Relaxed structures: Hg3ZnS4

In Hg3ZnS4, every Zn atom was replaced by Be, Mg or Cd. Each began in the structure of Hg3ZnS4, and the atoms and the lattice relaxed within its symmetry.

Hg3ZnS4 (Amm2), relaxed in PBEsol (VASP):
{"group": "Amm2", "cell": {"a": 4.051, "b": 8.143, "c": 11.555}, "sites": [["Hg", "2a", 0, 0, 0.4969], ["Hg", "4e", 0.5, 0.2451, 0.2496], ["S", "2b", 0.5, 0, 0.1114], ["S", "2b", 0.5, 0, 0.6257], ["S", "4d", 0, 0.2351, 0.883], ["Zn", "2a", 0, 0, 0.0007]]}

Hg3ZnS4 (Amm2), relaxed in LDA (GPAW):
{"group": "Amm2", "cell": {"a": 4.001, "b": 8.053, "c": 11.43}, "sites": [["Hg", "2a", 0, 0, 0.4964], ["Hg", "4e", 0.5, 0.2447, 0.2496], ["S", "2b", 0.5, 0, 0.1108], ["S", "2b", 0.5, 0, 0.6258], ["S", "4d", 0, 0.2342, 0.8834], ["Zn", "2a", 0, 0, 0.0009]]}

Hg3ZnS4 (Amm2), relaxed in SOGGA11 (VASP):
{"group": "Amm2", "cell": {"a": 4.22, "b": 8.447, "c": 11.996}, "sites": [["Hg", "2a", 0, 0, 0.497], ["Hg", "4e", 0.5, 0.2494, 0.2499], ["S", "2b", 0.5, 0, 0.1129], ["S", "2b", 0.5, 0, 0.6235], ["S", "4d", 0, 0.2354, 0.8826], ["Zn", "2a", 0, 0, 0.0017]]}

Hg3BeS4 (Amm2), relaxed in PBEsol (VASP):
{"group": "Amm2", "cell": {"a": 3.94, "b": 7.954, "c": 11.361}, "sites": [["Be", "2a", 0, 0, 0.9988], ["Hg", "2a", 0, 0, 0.4929], ["Hg", "4e", 0.5, 0.2408, 0.2496], ["S", "2b", 0.5, 0, 0.1008], ["S", "2b", 0.5, 0, 0.6263], ["S", "4d", 0, 0.2191, 0.8911]]}

Hg3BeS4 (Amm2), relaxed in SOGGA11 (VASP):
{"group": "Amm2", "cell": {"a": 4.095, "b": 8.193, "c": 11.771}, "sites": [["Be", "2a", 0, 0, 0.995], ["Hg", "2a", 0, 0, 0.4969], ["Hg", "4e", 0.5, 0.2432, 0.25], ["S", "2b", 0.5, 0, 0.1006], ["S", "2b", 0.5, 0, 0.6252], ["S", "4d", 0, 0.2198, 0.8912]]}

Hg3MgS4 (Amm2), relaxed in PBEsol (VASP):
{"group": "Amm2", "cell": {"a": 4.141, "b": 8.239, "c": 11.602}, "sites": [["Hg", "2a", 0, 0, 0.4983], ["Hg", "4e", 0.5, 0.2477, 0.2504], ["Mg", "2a", 0, 0, 0.0025], ["S", "2b", 0.5, 0, 0.1181], ["S", "2b", 0.5, 0, 0.6242], ["S", "4d", 0, 0.2426, 0.8781]]}

Hg3MgS4 (Amm2), relaxed in LDA (GPAW):
{"group": "Amm2", "cell": {"a": 4.099, "b": 8.153, "c": 11.476}, "sites": [["Hg", "2a", 0, 0, 0.4983], ["Hg", "4e", 0.5, 0.2476, 0.2504], ["Mg", "2a", 0, 0, 0.0024], ["S", "2b", 0.5, 0, 0.1181], ["S", "2b", 0.5, 0, 0.6243], ["S", "4d", 0, 0.2425, 0.8781]]}

Hg3MgS4 (Amm2), relaxed in SOGGA11 (VASP):
{"group": "Amm2", "cell": {"a": 4.275, "b": 8.535, "c": 12.078}, "sites": [["Hg", "2a", 0, 0, 0.499], ["Hg", "4e", 0.5, 0.2483, 0.2501], ["Mg", "2a", 0, 0, 0.0009], ["S", "2b", 0.5, 0, 0.1169], ["S", "2b", 0.5, 0, 0.6246], ["S", "4d", 0, 0.2421, 0.8791]]}

Hg3MgS4 (Amm2), relaxed in r2SCAN (VASP):
{"group": "Amm2", "cell": {"a": 4.162, "b": 8.294, "c": 11.688}, "sites": [["Hg", "2a", 0, 0, 0.4976], ["Hg", "4e", 0.5, 0.2473, 0.2503], ["Mg", "2a", 0, 0, 0.0026], ["S", "2b", 0.5, 0, 0.1169], ["S", "2b", 0.5, 0, 0.6243], ["S", "4d", 0, 0.2409, 0.879]]}

Hg3CdS4 (Amm2), relaxed in PBEsol (VASP):
{"group": "Amm2", "cell": {"a": 4.158, "b": 8.309, "c": 11.739}, "sites": [["Cd", "2a", 0, 0, 0.0006], ["Hg", "2a", 0, 0, 0.4996], ["Hg", "4e", 0.5, 0.2495, 0.25], ["S", "2b", 0.5, 0, 0.1236], ["S", "2b", 0.5, 0, 0.6248], ["S", "4d", 0, 0.2485, 0.8757]]}

Hg3CdS4 (Amm2), relaxed in SOGGA11 (VASP):
{"group": "Amm2", "cell": {"a": 4.325, "b": 8.644, "c": 12.217}, "sites": [["Cd", "2a", 0, 0, 0.0003], ["Hg", "2a", 0, 0, 0.4998], ["Hg", "4e", 0.5, 0.2493, 0.25], ["S", "2b", 0.5, 0, 0.1238], ["S", "2b", 0.5, 0, 0.625], ["S", "4d", 0, 0.249, 0.8755]]}

Hg3CdS4 (Amm2), relaxed in r2SCAN (VASP):
{"group": "Amm2", "cell": {"a": 4.193, "b": 8.378, "c": 11.834}, "sites": [["Cd", "2a", 0, 0, 0.0008], ["Hg", "2a", 0, 0, 0.4994], ["Hg", "4e", 0.5, 0.2494, 0.2501], ["S", "2b", 0.5, 0, 0.1235], ["S", "2b", 0.5, 0, 0.6248], ["S", "4d", 0, 0.2482, 0.8757]]}

Hg3CdS4 (Amm2), held on the lattice of Hg3ZnS4, relaxed in PBEsol (VASP):
{"group": "Amm2", "cell": {"a": 4.051, "b": 8.143, "c": 11.556}, "sites": [["Cd", "2a", 0, 0, 0.0008], ["Hg", "2a", 0, 0, 0.4985], ["Hg", "4e", 0.5, 0.2499, 0.2496], ["S", "2b", 0.5, 0, 0.1243], ["S", "2b", 0.5, 0, 0.6249], ["S", "4d", 0, 0.2479, 0.8762]]}

Hg3CdS4 (Amm2), held on the lattice of Hg3ZnS4, relaxed in SOGGA11 (VASP):
{"group": "Amm2", "cell": {"a": 4.22, "b": 8.447, "c": 11.993}, "sites": [["Cd", "2a", 0, 0, 0.0006], ["Hg", "2a", 0, 0, 0.4994], ["Hg", "4e", 0.5, 0.2497, 0.2499], ["S", "2b", 0.5, 0, 0.1242], ["S", "2b", 0.5, 0, 0.6249], ["S", "4d", 0, 0.2489, 0.8755]]}

Hg3CdS4 (Amm2), held on the lattice of Hg3ZnS4, relaxed in r2SCAN (VASP):
{"group": "Amm2", "cell": {"a": 4.077, "b": 8.207, "c": 11.643}, "sites": [["Cd", "2a", 0, 0, 0.0012], ["Hg", "2a", 0, 0, 0.4978], ["Hg", "4e", 0.5, 0.2499, 0.7494], ["S", "2b", 0.5, 0, 0.1247], ["S", "2b", 0.5, 0, 0.6247], ["S", "4d", 0, 0.2475, 0.8763]]}
